Relaxed structures: MnFeCo6

A uniaxial stress strained MnFeCo6 along [110]. Positive strain is tensile. The atoms and the rest of the lattice relaxed, so that the only stress is the imposed one.

MnFeCo6 (P4/mmm), spin-polarized, relaxed in LDA (VASP):
{"group": "P4/mmm", "cell": {"a": 3.391, "c": 6.788}, "sites": [["Co", "1c", 0.5, 0.5, 0], ["Co", "1d", 0.5, 0.5, 0.5], ["Co", "4i", 0, 0.5, 0.247], ["Fe", "1b", 0, 0, 0.5], ["Mn", "1a", 0, 0, 0]]}

MnFeCo6 (P4/mmm), -0.8% uniaxial strain along [110], spin-polarized, relaxed in LDA (VASP):
{"group": "Cmmm", "cell": {"a": 4.757, "b": 4.796, "c": 6.813}, "sites": [["Co", "2b", 0, 0.5, 0], ["Co", "2c", 0, 0.5, 0.5], ["Co", "8m", 0.25, 0.25, 0.247], ["Fe", "2d", 0, 0, 0.5], ["Mn", "2a", 0, 0, 0]]}

MnFeCo6 (P4/mmm), -1.6% uniaxial strain along [110], spin-polarized, relaxed in LDA (VASP):
{"group": "Cmmm", "cell": {"a": 4.719, "b": 4.796, "c": 6.838}, "sites": [["Co", "2b", 0, 0.5, 0], ["Co", "2c", 0, 0.5, 0.5], ["Co", "8m", 0.25, 0.25, 0.247], ["Fe", "2d", 0, 0, 0.5], ["Mn", "2a", 0, 0, 0]]}

MnFeCo6 (P4/mmm), -2.4% uniaxial strain along [110], spin-polarized, relaxed in LDA (VASP):
{"group": "Cmmm", "cell": {"a": 4.68, "b": 4.797, "c": 6.863}, "sites": [["Co", "2b", 0, 0.5, 0], ["Co", "2c", 0, 0.5, 0.5], ["Co", "8m", 0.25, 0.25, 0.2471], ["Fe", "2d", 0, 0, 0.5], ["Mn", "2a", 0, 0, 0]]}

MnFeCo6 (P4/mmm), -2.4% uniaxial strain along [110], other dimensions held, spin-polarized, relaxed in LDA (VASP):
{"group": "Cmmm", "cell": {"a": 4.68, "b": 4.795, "c": 6.788}, "sites": [["Co", "2b", 0, 0.5, 0], ["Co", "2c", 0, 0.5, 0.5], ["Co", "8m", 0.25, 0.25, 0.2474], ["Fe", "2d", 0, 0, 0.5], ["Mn", "2a", 0, 0, 0]]}
